Orthorhombic CaLaIn4 from first principles

The starting structure is a calculated one from the Alexandria database (agm005765206).

The DFT code relaxed the cell in r2SCAN, with the DFT code's soft PAW datasets, plane waves to 500 eV, Gaussian smearing of 0.1 eV. A copy was also relaxed with the hybrid HSE06, PBEsol and the machine-learned potential PET-MAD-S 1.6.

Computing times, on virtual CPUs of a shared AMD EPYC server
Method | k-points | One run
r2SCAN | 8×8×8 | 1.9 min on 1 CPU
PBEsol | 8×8×8 | 79 s on 1 CPU
r2SCAN+D3(BJ)-ATM | 8×8×8 | 70 s on 1 CPU
HSE06 | 7×7×7 | 54 s on 8 CPUs
PET-MAD-S 1.6 | n/a | under 1 s on 1 CPU
One run is the wall time to compute the 6-atom cell from scratch, at fixed geometry with those k-points, plus any analysis of its bands, orbitals and charges, which differs between methods.

HSE06 tends to make a metal's bands too wide and its moments too large, so a GGA is often nearer to measurement. The density of states is a broadened average over interpolated bands, and can be 20% or more from the value at the Fermi level itself.

The crystal is orthorhombic (Imm2). Its primitive cell in fractional coordinates:
a, b, c = 6.412, 6.412, 6.412 Å; α, β, γ = 135.92°, 106.66°, 89.71°
Ca 0.0036 0.0036 0
In 0.8074 0.6038 0.2036
In 0.4002 0.6038 0.7964
In 0.5888 0.2839 0.3049
In 0.979 0.2839 0.6951
La 0.3955 0.8955 0.5

Property | Method and value
Formation energy (eV/atom) | r2SCAN gives −0.596, HSE06 gives −0.553, PBEsol gives −0.503, PET-MAD-S 1.6 gives −0.635
Volume per atom (Å³) | r2SCAN gives 27.92, HSE06 gives 27.99, PBEsol gives 26.89, PET-MAD-S 1.6 gives 27.26
Bulk modulus (GPa) | HSE06 gives 49, PBEsol gives 52, PET-MAD-S 1.6 gives 53
Density of states at E_F (states/eV per atom) | r2SCAN gives 0.51, HSE06 gives 0.44, PBEsol gives 0.57
Shear modulus (GPa) | HSE06 gives 27, PBEsol gives 26, PET-MAD-S 1.6 gives 33
Debye temperature from elasticity (K) | HSE06 gives 224, PBEsol gives 219, PET-MAD-S 1.6 gives 248

It has no band gap in r2SCAN. It has none in HSE06 either.

At 0 K, r2SCAN finds no imaginary vibration at the zone centre.